Relaxed structures: Rb3Au3Sb2

In Rb3Au3Sb2, a fraction x of the Rb atoms was replaced by K. Every composition used one cell of 8 atoms with 3 of these sites, and the atoms and the lattice relaxed.

Rb3Au3Sb2 (R-3m), relaxed in PBEsol (VASP):
{"group": "R-3m", "cell": {"a": 6.392, "c": 21.797}, "sites": [["Au", "9e", 0, 0.5, 0], ["Rb", "3b", 0, 0, 0.5], ["Rb", "6c", 0, 0, 0.0809], ["Sb", "6c", 0, 0, 0.2456]]}

Rb3Au3Sb2 (R-3m), relaxed in r2SCAN+D3(BJ) (VASP):
{"group": "R-3m", "cell": {"a": 6.435, "c": 21.718}, "sites": [["Au", "9e", 0, 0.5, 0], ["Rb", "3b", 0, 0, 0.5], ["Rb", "6c", 0, 0, 0.0805], ["Sb", "6c", 0, 0, 0.2453]]}

Rb3Au3Sb2 (R-3m), relaxed in LDA (SIESTA):
{"group": "R-3m", "cell": {"a": 6.132, "c": 21.613}, "sites": [["Au", "9e", 0, 0.5, 0], ["Rb", "3b", 0, 0, 0.5], ["Rb", "6c", 0, 0, 0.0797], ["Sb", "6c", 0, 0, 0.2403]]}

KRb2Au3Sb2 (R-3m), relaxed in PBE (GPAW):
{"group": "R-3m", "cell": {"a": 6.608, "c": 21.929}, "sites": [["Au", "9e", 0, 0.5, 0], ["K", "3b", 0, 0, 0.5], ["Rb", "6c", 0, 0, 0.0819], ["Sb", "6c", 0, 0, 0.2468]]}

KRb2Au3Sb2 (R-3m), relaxed in r2SCAN+D3(BJ) (VASP):
{"group": "R-3m", "cell": {"a": 6.384, "c": 21.66}, "sites": [["Au", "9e", 0, 0.5, 0], ["K", "3b", 0, 0, 0.5], ["Rb", "6c", 0, 0, 0.0805], ["Sb", "6c", 0, 0, 0.2442]]}

KRb2Au3Sb2 (R-3m), relaxed in LDA (SIESTA):
{"group": "R-3m", "cell": {"a": 6.091, "c": 21.564}, "sites": [["Au", "9e", 0, 0.5, 0], ["K", "3b", 0, 0, 0.5], ["Rb", "6c", 0, 0, 0.08], ["Sb", "6c", 0, 0, 0.2393]]}

K2RbAu3Sb2 (R3m), relaxed in r2SCAN+D3(BJ) (VASP):
{"group": "R3m", "cell": {"a": 6.284, "c": 21.53}, "sites": [["Au", "9b", 0.0019, 0.501, 0.0004], ["K", "3a", 0, 0, 0.0805], ["K", "3a", 0, 0, 0.4991], ["Rb", "3a", 0, 0, 0.9203], ["Sb", "3a", 0, 0, 0.2417], ["Sb", "3a", 0, 0, 0.7573]]}

K3Au3Sb2 (R-3m), relaxed in PBEsol (VASP):
{"group": "R-3m", "cell": {"a": 6.158, "c": 21.531}, "sites": [["Au", "9e", 0, 0.5, 0], ["K", "3b", 0, 0, 0.5], ["K", "6c", 0, 0, 0.0802], ["Sb", "6c", 0, 0, 0.2408]]}

K3Au3Sb2 (R-3m), relaxed in r2SCAN+D3(BJ) (VASP):
{"group": "R-3m", "cell": {"a": 6.176, "c": 21.435}, "sites": [["Au", "9e", 0, 0.5, 0], ["K", "3b", 0, 0, 0.5], ["K", "6c", 0, 0, 0.0798], ["Sb", "6c", 0, 0, 0.2401]]}

K3Au3Sb2 (R-3m), relaxed in LDA (SIESTA):
{"group": "R-3m", "cell": {"a": 5.94, "c": 21.279}, "sites": [["Au", "9e", 0, 0.5, 0], ["K", "3b", 0, 0, 0.5], ["K", "6c", 0, 0, 0.0791], ["Sb", "6c", 0, 0, 0.2357]]}
